Relaxed structures: In2SeS

Sheets with different numbers of (0001) layers were taken from layered In2SeS, stacked as in the bulk. Each sheet stands free in vacuum, and its atoms and in-plane lattice relaxed.

In2SeS (P3m1), relaxed in PBE+D3(BJ) (VASP):
{"group": "P3m1", "cell": {"a": 3.959, "c": 32.68}, "sites": [["In", "1b", "1/3", "2/3", 0.2044], ["In", "1b", "1/3", "2/3", 0.2899], ["In", "1b", "1/3", "2/3", 0.7126], ["In", "1b", "1/3", "2/3", 0.7981], ["In", "1c", "2/3", "1/3", 0.0399], ["In", "1c", "2/3", "1/3", 0.4547], ["In", "1c", "2/3", "1/3", 0.5402], ["In", "1c", "2/3", "1/3", 0.9544], ["S", "1a", 0, 0, 0.4199], ["S", "1a", 0, 0, 0.9196], ["S", "1c", "2/3", "1/3", 0.1695], ["S", "1c", "2/3", "1/3", 0.8328], ["Se", "1a", 0, 0, 0.0805], ["Se", "1a", 0, 0, 0.5809], ["Se", "1c", "2/3", "1/3", 0.3304], ["Se", "1c", "2/3", "1/3", 0.6719]]}

A sheet of In2SeS (P3m1), 2 layers, relaxed in PBE+D3(BJ) (VASP):
8
Lattice="3.9538 0 0 -1.9769 3.4241 0 0 0 26.42" pbc="T T F"
S 1.977 1.141 6.47
In 0 2.283 7.618
In 0 2.283 10.413
Se 1.977 1.141 11.742
S 0 0 14.675
In 1.977 1.141 15.818
In 1.977 1.141 18.613
Se 0 0 19.95

A sheet of In2SeS (P3m1), 3 layers, relaxed in PBE+D3(BJ) (VASP):
12
Lattice="3.9543 0 0 -1.9772 3.4245 0 0 0 34.6312" pbc="T T F"
S 1.977 1.142 6.455
In 0 2.283 7.603
In 0 2.283 10.399
Se 1.977 1.142 11.728
S 0 0 14.655
In 1.977 1.142 15.796
In 1.977 1.142 18.59
Se 0 0 19.924
Se 1.977 1.142 22.907
In 0 2.283 24.239
In 0 2.283 27.036
S 1.977 1.142 28.183
